Relaxed structures: TbAg2Ga

A uniaxial stress strained TbAg2Ga along [001]. Positive strain is tensile. The atoms and the rest of the lattice relaxed, so that the only stress is the imposed one.

TbAg2Ga (Fm-3m), -0.8% uniaxial strain along [001], spin-polarized, relaxed in PBEsol (VASP):
{"group": "I4/mmm", "cell": {"a": 4.783, "c": 6.686}, "sites": [["Ag", "4d", 0, 0.5, 0.25], ["Ga", "2b", 0, 0, 0.5], ["Tb", "2a", 0, 0, 0]]}

TbAg2Ga (Fm-3m), -1.6% uniaxial strain along [001], spin-polarized, relaxed in PBEsol (VASP):
{"group": "I4/mmm", "cell": {"a": 4.801, "c": 6.632}, "sites": [["Ag", "4d", 0, 0.5, 0.25], ["Ga", "2b", 0, 0, 0.5], ["Tb", "2a", 0, 0, 0]]}

TbAg2Ga (Fm-3m), -2.4% uniaxial strain along [001], spin-polarized, relaxed in PBEsol (VASP):
{"group": "I4/mmm", "cell": {"a": 4.819, "c": 6.578}, "sites": [["Ag", "4d", 0, 0.5, 0.25], ["Ga", "2b", 0, 0, 0.5], ["Tb", "2a", 0, 0, 0]]}

TbAg2Ga (Fm-3m), -2.4% uniaxial strain along [001], other dimensions held, spin-polarized, relaxed in PBEsol (VASP):
{"group": "I4/mmm", "cell": {"a": 4.766, "c": 6.578}, "sites": [["Ag", "4d", 0, 0.5, 0.25], ["Ga", "2b", 0, 0, 0.5], ["Tb", "2a", 0, 0, 0]]}
